Relaxed structures: SiO2

Biaxial strain was applied to SiO2 in the (0001) plane. Positive strain is tensile. The atoms and the rest of the lattice relaxed, so that the only stress is the imposed one.

SiO2 (P6222), -2% biaxial strain in the (0001) plane, relaxed in PBE (VASP):
{"group": "P6_222", "cell": {"a": 5.005, "c": 5.718}, "sites": [["O", "6j", 0.2063, 0.4125, 0.5], ["Si", "3c", 0, 0.5, "2/3"]]}

SiO2 (P6222), -1% biaxial strain in the (0001) plane, relaxed in PBE (VASP):
{"group": "P6_222", "cell": {"a": 5.056, "c": 5.654}, "sites": [["O", "6j", 0.2073, 0.4146, 0.5], ["Si", "3c", 0, 0.5, "2/3"]]}

SiO2 (P6222), +1% biaxial strain in the (0001) plane, relaxed in PBE (VASP):
{"group": "P6_222", "cell": {"a": 5.158, "c": 5.521}, "sites": [["O", "6j", 0.2091, 0.4182, 0.5], ["Si", "3c", 0, 0.5, "2/3"]]}

SiO2 (P6222), +2% biaxial strain in the (0001) plane, relaxed in PBE (VASP):
{"group": "P6_222", "cell": {"a": 5.209, "c": 5.453}, "sites": [["O", "6j", 0.2098, 0.4197, 0.5], ["Si", "3c", 0, 0.5, "2/3"]]}

SiO2 (P6222), +2% biaxial strain in the (0001) plane, other dimensions held, relaxed in PBE (VASP):
{"group": "P6_222", "cell": {"a": 5.209, "c": 5.588}, "sites": [["O", "6j", 0.2115, 0.4229, 0.5], ["Si", "3c", 0, 0.5, "2/3"]]}
